Sn6S5Se (P-3m1)

This crystal was modelled from Pb6S5Se (Cm; itself made from PbS by substitution) by replacing Pb by Sn.

Structure relaxed by PBEsol in the program Quantum ESPRESSO. Also run on that structure: the hybrid HSE06@PBE (GPAW). Relaxed separately: the machine-learned potential PET-OMAD-S and PBE (GPAW).

Computing times, on virtual CPUs of a shared server
Method | k-points | One run
PBEsol (Quantum ESPRESSO) | 7×7×1 | not given
PBE (GPAW) | 7×7×1 | 3.1 min on 4 CPUs
r2SCAN (GPAW) | 7×7×1 | 10 min on 4 CPUs
HSE06@PBE (GPAW) | 4×4×1 | 2.9 min on 4 CPUs
PET-OMAD-S | n/a | under 1 s on 1 CPU
One run is the wall time to compute the 12-atom cell from scratch, at fixed geometry with those k-points, plus any analysis of its bands, orbitals and charges, which differs between methods.

A machine-learned potential finds that this structure, once disturbed, distorts and gains at least 24 meV per atom. The formation energy's elemental references include the S8 molecule.

data_Sn6S5Se
_symmetry_space_group_name_H-M 'P-3m1'
_symmetry_Int_Tables_number 164
_cell_length_a 4.084
_cell_length_b 4.084
_cell_length_c 19.999
_cell_angle_alpha 90
_cell_angle_beta 90
_cell_angle_gamma 120
loop_
_atom_site_label
_atom_site_fract_x
_atom_site_fract_y
_atom_site_fract_z
S1 0.6667 0.3333 0.3355
S2 0 0 0.5
S3 0.3333 0.6667 0.1713
Se1 0 0 0
Sn1 0 0 0.2533
Sn2 0.3333 0.6667 0.4178
Sn3 0.6667 0.3333 0.0891

At 0 K, PET-OMAD-S finds no imaginary vibration in a supercell of 48 atoms.

Property | Method and value
Band gap (eV) | HSE06@PBE gives 0.16, PBE gives 0.00
Formation energy (eV/atom) | PBEsol gives −0.470, PET-OMAD-S gives −0.459, PBE gives −0.415
Volume per atom (Å³) | PBEsol gives 24.07, PET-OMAD-S gives 24.05, PBE gives 25.27
Bulk modulus (GPa) | PET-OMAD-S gives 60